Computed properties of ZrMoV4 (F-43m)

ZrMoV4 was built from ZrTaV4 (F-43m) by replacing Ta by Mo.

Method
PBEsol: plane-wave DFT (our DFT code), gave the structure
HSE06: hybrid DFT (our DFT code), relaxed for itself

Computing times, on virtual CPUs of a shared Intel Xeon server
Method | k-points | One run
PBEsol (our DFT code) | 10×10×10 | 61 s on 1 CPU
r2SCAN (our DFT code) | 10×10×10 | 63 s on 1 CPU
mBEEF (VASP) | 10×10×10 | not given
HSE06 (our DFT code) | 8×8×8 | 57 s on 6 CPUs
PBEsol+DMFT (w2dynamics) | 14×14×14 | not given
One run is the wall time to compute the 6-atom cell from scratch, at fixed geometry with those k-points, plus any analysis of its bands, orbitals and charges, which differs between methods. DMFT's k-points and times are for primitive cells, which can have fewer atoms, and one run covers its bands and all the iterations of its loop.

The plasma energy is the unscreened one, from the bands' slopes on the Fermi surface, which was sampled on a fine grid of its own, and not on the k-mesh. It is not the plasmon's energy, which is shifted by transitions between bands. Among metals that have been measured, Drude fits to optical data mostly come within 10% of such values for simple and noble metals. They are up to about 40% lower for transition metals and their compounds, and lower still for strongly correlated ones. The resistivity is only the part that phonons cause in a perfect, ordered crystal, by the Boltzmann equation with harmonic phonons and no thermal expansion. In tests, half of 74 compounds measured 1.1 to 2 times r2SCAN's value, or 1.2 to 2.1 times PBEsol's, in part from their defects. A quarter measured more, carbides often several times as much, and a few about a third less than was computed. With a mean free path under about 3 nm a real metal's resistivity begins to saturate. That is left out, and may be why PBEsol puts titanium's and vanadium's about 25% high. Vanadium's is 60% high in r2SCAN, which makes its coupling too strong. HSE06 tends to make a metal's bands too wide and its moments too large, so a GGA is often nearer to measurement.

Structure
data_ZrMoV4
_symmetry_space_group_name_H-M 'F-43m'
_symmetry_Int_Tables_number 216
_cell_length_a 7.093
_cell_length_b 7.093
_cell_length_c 7.093
_cell_angle_alpha 90
_cell_angle_beta 90
_cell_angle_gamma 90
loop_
_atom_site_label
_atom_site_fract_x
_atom_site_fract_y
_atom_site_fract_z
V1 0.125 0.125 0.625
Zr1 0 0 0
Mo1 0.25 0.25 0.25

Properties
Property | Method and value
Formation energy (eV/atom) | PBEsol gives 0.011, HSE06 gives 0.013
Volume per atom (Å³) | PBEsol gives 14.87, HSE06 gives 14.99
Resistivity from phonons at 300 K (mean over directions), in μΩ cm | PBEsol gives 110
Drude plasma energy (mean over directions), in eV | PBEsol gives 2.99

It has no band gap in PBEsol, and the states at the Fermi level are mainly V d. It has none in HSE06 either. Dynamical mean-field theory (PBEsol+DMFT in w2dynamics; U = 3.2 eV and J = 0.53 eV on Mo d; U = 4.9 eV and J = 0.64 eV on V d) describes the paramagnet at 600 K. Such results depend on U and J. The paramagnet is a Fermi liquid. It has a mass enhancement of 1.2 and no large unscreened d moment.

Stability
At 0 K, PBEsol finds no imaginary vibration in a supercell of 48 atoms, though HSE06 finds it unstable against strain.